GdBN2 (R-3c)

The starting structure is Materials Project mp-1192012.

VASP relaxed the atoms and the lattice in PBE+U, with PBE PAW potentials (B, N, Gd), a 520 eV cutoff, Gaussian smearing of 0.05 eV, U = 6 eV on Gd f and 4×4×4 k-points along the computed cell's own vectors. The spins are collinear and spin–orbit coupling is left out, so no moment has an orbital part. An atom's moment is the part within a sphere round it, so the atoms' moments needn't add up to the cell's. In a test, a search of spin orders like the one below ended with antiparallel spins for three in four known antiferromagnets, and with parallel ones for seven in eight ferromagnets.

Computing times, on virtual CPUs of a shared server
Method | k-points | Work | Runs | Total CPU time
PBE+U (VASP) | 4×4×4 | 1 cell of 24 atoms, relaxed | 6 | 21 h
A total includes any relaxation, mostly from another method's geometry, and further runs for band edges, spin states, other properties or references, whose cells and meshes can differ.

The PBE+U formation energy is against the pure elements, each relaxed by the same method. It includes the fitted corrections of Wang et al. (2021) that the Materials Project uses: −0.361 eV for each N. In a test on known compounds, such values lay typically 0.05 eV per atom from measured enthalpies, and over 0.18 in one case of ten. It doesn't show whether the crystal is stable against other compounds.

Property | Method and value
Net spin moment of the 24-atom cell | PBE+U gives 0.00 μB
Formation energy | PBE+U gives −1.572 eV/atom
Volume | PBE+U gives 11.70 Å³ per atom

In PBE+U the state given has antiparallel spins that cancel, and a gap at the computed k-points. Its spins started with sizes of 7 μB on Gd. The crystal was first relaxed from a start with parallel spins, and two other patterns of signs were then tried at that geometry. The lower lay 1 meV per atom of Gd below the first state, so it was relaxed in its turn and is the one given. The first had parallel spins, with a net moment of 42.00 μB for this cell. So small a difference leaves the true order open. The relaxation kept the symmetry of the atoms and their starting spins. Any distortions of under 0.02 Å were then averaged out. The crystal started in the space group R3c and ended in R-3c. That change may belong to this one state at 0 K, and need not be seen in a sample.

The crystal is trigonal (R-3c). Its 24-atom cell in JSON:
{"lattice_angstrom": [[5.9796, 3.4523, 2.2663], [-5.9796, 3.4523, 2.2663], [0.0, -6.9047, 2.2663]], "species": ["B", "B", "B", "B", "B", "B", "N", "N", "N", "N", "N", "N", "N", "N", "N", "N", "N", "N", "Gd", "Gd", "Gd", "Gd", "Gd", "Gd"], "fractional": [[0.1312, 0.3735, 0.2523], [0.3735, 0.2523, 0.1312], [0.2523, 0.1312, 0.3735], [0.6312, 0.7523, 0.8735], [0.7523, 0.8735, 0.6312], [0.8735, 0.6312, 0.7523], [0.1279, 0.2523, 0.3768], [0.2523, 0.3768, 0.1279], [0.3768, 0.1279, 0.2523], [0.6279, 0.8768, 0.7523], [0.8768, 0.7523, 0.6279], [0.7523, 0.6279, 0.8768], [0.4966, 0.2523, 0.008], [0.2523, 0.008, 0.4966], [0.008, 0.4966, 0.2523], [0.9966, 0.508, 0.7523], [0.508, 0.7523, 0.9966], [0.7523, 0.9966, 0.508], [0.7523, 0.2061, 0.2986], [0.2061, 0.2986, 0.7523], [0.2986, 0.7523, 0.2061], [0.2523, 0.7986, 0.7061], [0.7986, 0.7061, 0.2523], [0.7061, 0.2523, 0.7986]]}

Spin moments in μB, in the same order of atoms:
PBE+U: 0.00 0.00 0.00 0.00 0.00 0.00 −0.02 0.00 0.00 0.00 0.00 0.02 −0.01 0.01 0.01 −0.01 −0.01 0.01 6.85 6.85 −6.85 6.85 −6.85 −6.85